Relaxed structures: LaYPt4Si4

One point defect at a time was put into LaYPt4Si4: Pt vacancy (site 1 of 2); Si-on-Pt antisite (site 1 of 2). The perfect cell has 30 atoms. Its lattice was held, and the atoms relaxed.

LaYPt4Si4 (Cmmm), relaxed in PBEsol (VASP):
{"group": "Cmmm", "cell": {"a": 6.027, "b": 9.832, "c": 6.019}, "sites": [["La", "2a", 0, 0, 0], ["Pt", "4i", 0, 0.3638, 0], ["Pt", "4j", 0, 0.1356, 0.5], ["Si", "8m", 0.25, 0.25, 0.2526], ["Y", "2c", 0, 0.5, 0.5]]}

A neutral Pt vacancy (site 1 of 2) in LaYPt4Si4 (Cmmm), 30-atom cell, relaxed in PBEsol (VASP):
29
Lattice="3.0137 -4.9162 6.0187 3.0137 4.9162 6.0187 -6.0274 0 6.0187" pbc="T T T"
Pt 0 -1.369 3.009
Pt 0 1.318 3.009
Si 1.515 -2.477 4.509
Si 1.515 2.441 4.503
La 0.053 0.003 6.038
Pt -3.014 1.242 6.019
Si -1.644 -2.333 7.438
Si 1.499 -2.476 7.534
Si -1.495 2.365 7.544
Si 1.498 2.439 7.528
Pt -0.049 -1.369 9.023
Y 3.014 0.002 9.028
Y -2.997 0.006 9.094
Pt 0.035 1.336 9.094
Si -1.518 -2.551 10.512
Si 1.474 -2.509 10.498
Si -1.369 2.583 10.618
Si 1.392 2.631 10.612
Pt -2.973 -1.36 12.05
Pt 2.973 -1.36 12.025
La 0 -0.066 12.037
La 5.975 0.003 12.018
Pt -2.935 1.374 12.048
Pt 2.935 1.374 12.026
Si -1.392 2.631 13.463
Si -1.474 -2.509 13.576
Y 2.997 0.006 14.981
Pt -0.035 1.336 14.981
Pt 0.049 -1.369 15.052

A neutral Si-on-Pt antisite (site 1 of 2) in LaYPt4Si4 (Cmmm), 30-atom cell, relaxed in PBEsol (VASP):
30
Lattice="3.0137 -4.9162 6.0187 3.0137 4.9162 6.0187 -6.0274 0 6.0187" pbc="T T T"
Pt 0 -1.351 3.009
Pt 0 1.314 3.009
Si 1.506 -2.492 4.499
Si 1.513 2.428 4.494
Pt 3.006 -1.362 6.024
Si -3.014 -1.048 6.019
La 0.012 -0.014 6.028
Pt -3.014 1.314 6.019
La 3.001 4.902 6.009
Si 1.501 -2.488 7.543
Si -1.529 -2.426 7.498
Si -1.498 2.444 7.548
Si 1.508 2.424 7.538
Pt -0.009 -1.334 9.017
Y -3.021 -0.035 9.025
Y 3.014 -0.017 9.028
Y 0.007 4.882 9.031
Pt -0.001 1.354 9.077
Si -1.515 -2.472 10.508
Si 1.505 -2.468 10.499
Si 1.5 2.494 10.544
Si -1.485 2.49 10.558
Pt 3.021 -1.362 12.032
La 0 -0.064 12.037
Pt -2.98 1.336 12.037
Pt 2.98 1.336 12.038
Si -1.5 2.494 13.53
Si -1.505 -2.468 13.576
Pt 0.001 1.354 14.998
Pt 0.009 -1.334 15.058
